Relaxed structures: Sc5InN6

One point defect at a time was put into Sc5InN6: N vacancy (site 1 of 4); N vacancy (site 4 of 4). The perfect cell has 24 atoms. Its lattice was held, and the atoms relaxed.

A neutral N vacancy (site 1 of 4) in Sc5InN6 (P2/m), 24-atom cell, relaxed in PBEsol (Quantum ESPRESSO):
23
Lattice="-5.5081 3.1853 0.0149 5.5081 3.1853 -0.0149 0.0211 -3.1853 -7.7782" pbc="T T T"
In -2.692 -1.529 -7.728
In -2.692 1.529 -7.728
N 0.851 -1.594 -6.453
N 0.851 1.594 -6.453
N 3.72 0 -6.429
Sc 1.82 0 -5.19
Sc 4.618 1.532 -5.136
Sc -0.89 1.654 -5.121
Sc 1.762 3.185 -5.148
N -0.016 0 -3.919
N -2.749 1.576 -3.908
N 2.759 1.609 -3.923
N -0.006 3.185 -3.914
Sc -1.83 0 -2.615
Sc -4.573 1.612 -2.588
Sc 0.935 1.573 -2.603
Sc -1.838 3.185 -2.583
N -3.72 3.185 -1.383
N -0.856 1.612 -1.326
N 1.834 3.185 -1.329
N -0.856 4.758 -1.326
Sc 0.118 3.185 -0.098
Sc 5.49 3.185 -0.019

A neutral N vacancy (site 4 of 4) in Sc5InN6 (P2/m), 24-atom cell, relaxed in PBEsol (Quantum ESPRESSO):
{"group": "C2/m", "cell": {"a": 11.016, "b": 6.371, "c": 9.507, "beta": 125.1}, "sites": [["In", "4i", 0.2477, 0, 0.9985], ["N", "2d", 0, 0.5, 0.5], ["N", "4f", 0.25, 0.25, 0.5], ["N", "4i", 0.0068, 0, 0.1712], ["N", "4i", 0.0082, 0.5, 0.1731], ["N", "8j", 0.2477, 0.2479, 0.8253], ["Sc", "4g", 0, 0.2461, 0], ["Sc", "4i", 0.2438, 0.5, 0.3286], ["Sc", "4i", 0.248, 0.5, 0.6623], ["Sc", "8j", 0.0007, 0.258, 0.3282]]}
